Relaxed structures: Pt5In

Superlattices of Pt5In and Pt5Cd were built with (001) interfaces. Each has n planes of In and then n of Cd, and n was varied. Each stands free: its atoms and lattice relaxed, so the two kinds of layer share one in-plane lattice. The two pure crystals are given unstrained, in the same structure.

Pt5In (Cmmm), relaxed in r2SCAN (VASP):
{"group": "Cmmm", "cell": {"a": 4.025, "b": 12.007, "c": 3.958}, "sites": [["In", "2c", 0, 0.5, 0.5], ["Pt", "2a", 0, 0, 0], ["Pt", "4i", 0, 0.3298, 0], ["Pt", "4j", 0, 0.1647, 0.5]]}

Pt5In (Cmmm), relaxed in PBEsol (VASP):
{"group": "Cmmm", "cell": {"a": 3.99, "b": 11.926, "c": 3.94}, "sites": [["In", "2c", 0, 0.5, 0.5], ["Pt", "2a", 0, 0, 0], ["Pt", "4i", 0, 0.3299, 0], ["Pt", "4j", 0, 0.1655, 0.5]]}

Pt10CdIn (Cmmm), 1 + 1 superlattice, relaxed in PBEsol (VASP):
{"group": "Cmmm", "cell": {"a": 3.983, "b": 11.96, "c": 7.842}, "sites": [["Cd", "2c", 0, 0.5, 0.5], ["In", "2b", 0, 0.5, 0], ["Pt", "4i", 0, 0.1652, 0], ["Pt", "4j", 0, 0.1664, 0.5], ["Pt", "4k", 0, 0, 0.2495], ["Pt", "8n", 0, 0.3296, 0.2498]]}

Pt10CdIn (Cmmm), 2 + 2 superlattice, relaxed in r2SCAN (VASP):
{"group": "Cmmm", "cell": {"a": 4.017, "b": 12.042, "c": 15.769}, "sites": [["Cd", "4l", 0, 0.5, 0.3757], ["In", "4l", 0, 0.5, 0.1259], ["Pt", "2a", 0, 0, 0], ["Pt", "2d", 0, 0, 0.5], ["Pt", "4i", 0, 0.3301, 0], ["Pt", "4j", 0, 0.3289, 0.5], ["Pt", "4k", 0, 0, 0.2505], ["Pt", "8n", 0, 0.1644, 0.1251], ["Pt", "8n", 0, 0.1656, 0.3751], ["Pt", "8n", 0, 0.3294, 0.25]]}

Pt10CdIn (Cmmm), 2 + 2 superlattice, relaxed in PBEsol (VASP):
{"group": "Cmmm", "cell": {"a": 3.984, "b": 11.956, "c": 15.686}, "sites": [["Cd", "4l", 0, 0.5, 0.3757], ["In", "4l", 0, 0.5, 0.1259], ["Pt", "2a", 0, 0, 0], ["Pt", "2d", 0, 0, 0.5], ["Pt", "4i", 0, 0.3301, 0], ["Pt", "4j", 0, 0.3292, 0.5], ["Pt", "4k", 0, 0, 0.2506], ["Pt", "8n", 0, 0.1652, 0.1252], ["Pt", "8n", 0, 0.1662, 0.3752], ["Pt", "8n", 0, 0.3296, 0.2502]]}

Pt5Cd (Cmmm), relaxed in PBEsol (VASP):
{"group": "Cmmm", "cell": {"a": 3.979, "b": 11.935, "c": 3.919}, "sites": [["Cd", "2c", 0, 0.5, 0.5], ["Pt", "2a", 0, 0, 0], ["Pt", "4i", 0, 0.3292, 0], ["Pt", "4j", 0, 0.166, 0.5]]}
